Crystal record: Sc4Au4SnGe3 (P-43m)

This crystal was modelled from ScAuSn (F-43m) by replacing 75% of the Sn by Ge in an ordered pattern.

How was it computed?
Structure relaxed by r2SCAN in our DFT code. Also run on that structure: the hybrid HSE06 (VASP). Relaxed separately: PBEsol (our DFT code) and the machine-learned potential PET-OMat-S.

Computing times, on virtual CPUs of a shared Intel Xeon (Granite Rapids) server
Method | k-points | One run
r2SCAN (our DFT code) | 4×4×4 | 1.8 min on 1 CPU
PBEsol (our DFT code) | 4×4×4 | 58 s on 1 CPU
SCAN (VASP) | 4×4×4 | not given
HSE06 (VASP) | 2×2×2 | not given
PET-OMat-S | n/a | under 1 s on 1 CPU
One run is the wall time to compute the 12-atom cell from scratch, at fixed geometry with those k-points, plus any analysis of its bands, orbitals and charges, which differs between methods.

Where are the atoms?
{"space_group": "P-43m (No. 215)", "abc_angstrom": [6.295, 6.295, 6.295], "angles": [90, 90, 90], "sites": [["Sc", "3d", 0, 0, 0.5], ["Sc", "1b", 0.5, 0.5, 0.5], ["Ge", "3c", 0, 0.5, 0.5], ["Sn", "1a", 0, 0, 0], ["Au", "4e", 0.2544, 0.2544, 0.7456]]}

What is known of its stability?
At 0 K, PBEsol finds no imaginary vibration at the zone centre. Its r2SCAN energy of mixing from ScAuSn and ScAuGe in the F-43m structure is +12 meV/atom.

What does the calculation predict?
Band gap (eV): r2SCAN gives 0.34, HSE06 gives 0.47, PBEsol gives 0.26
Formation energy (eV/atom): r2SCAN gives −0.795, PBEsol gives −0.761, PET-OMat-S gives −0.714
Volume per atom (Å³): r2SCAN gives 20.79, PBEsol gives 20.40, PET-OMat-S gives 21.29
Bulk modulus (GPa): r2SCAN gives 106, PBEsol gives 106, PET-OMat-S gives 91
Harmonic-mean electron mass (m_e): r2SCAN gives 0.605
Harmonic-mean hole mass (m_e): r2SCAN gives 0.24
Shear modulus (GPa): r2SCAN gives 47, PBEsol gives 46, PET-OMat-S gives 36

In r2SCAN the gap is direct in this ordered cell; the valence edge is mainly Sc d; the conduction edge is mainly Sc d.